Sr6InGa2Si3 (C2)

This crystal was modelled from Sr2InSi (Amm2) by replacing 66.7% of the In by Ga in an ordered pattern.

How was it computed?
Structure relaxed by r2SCAN in a DFT program. Relaxed separately: PBEsol and the machine-learned potential MACE-MPA-0.

Computing times, on virtual CPUs of a shared Intel Xeon server
Method | k-points | One run
r2SCAN | 5×4×4 | 3.3 min on 2 CPUs
PBEsol | 5×4×4 | 3.8 min on 1 CPU
MACE-MPA-0 | n/a | under 1 s on 1 CPU
One run is the wall time to compute the 12-atom cell from scratch, at fixed geometry with those k-points, plus any analysis of its bands, orbitals and charges, which differs between methods.

The density of states is a broadened average over interpolated bands, and can be 20% or more from the value at the Fermi level itself.

Where are the atoms?
data_Sr6InGa2Si3
_symmetry_space_group_name_H-M 'C2'
_symmetry_Int_Tables_number 5
_cell_length_a 9.823
_cell_length_b 11.863
_cell_length_c 6.413
_cell_angle_alpha 90
_cell_angle_beta 103.12
_cell_angle_gamma 90
loop_
_atom_site_label
_atom_site_fract_x
_atom_site_fract_y
_atom_site_fract_z
Si1 0 0.258 0
Si2 0.1716 0.7632 0.3257
Sr1 0.3307 0.3352 0.1676
Sr2 0 0.3315 0.5
Sr3 0 0.5529 0
Sr4 0.1608 0.0539 0.3294
Ga1 0.3323 0.6351 0.1645
In1 0 0.6286 0.5

What does the calculation predict?
Formation energy (eV/atom): r2SCAN gives −0.538, PBEsol gives −0.467, MACE-MPA-0 gives −0.441
Volume per atom (Å³): r2SCAN gives 30.32, PBEsol gives 29.29, MACE-MPA-0 gives 30.35
Bulk modulus (GPa): PBEsol gives 39, MACE-MPA-0 gives 35
Density of states within 0.4 eV of E_F (states/eV per atom): r2SCAN gives 0.40, PBEsol gives 0.49
Shear modulus (GPa): PBEsol gives 28, MACE-MPA-0 gives 23
Debye temperature from elasticity (K): PBEsol gives 278, MACE-MPA-0 gives 253

It has no band gap in r2SCAN.

What is known of its stability?
At 0 K, r2SCAN finds no imaginary vibration at the zone centre. Its r2SCAN energy of mixing from Sr2InSi and Sr2GaSi in the Amm2 structure is +4 meV/atom.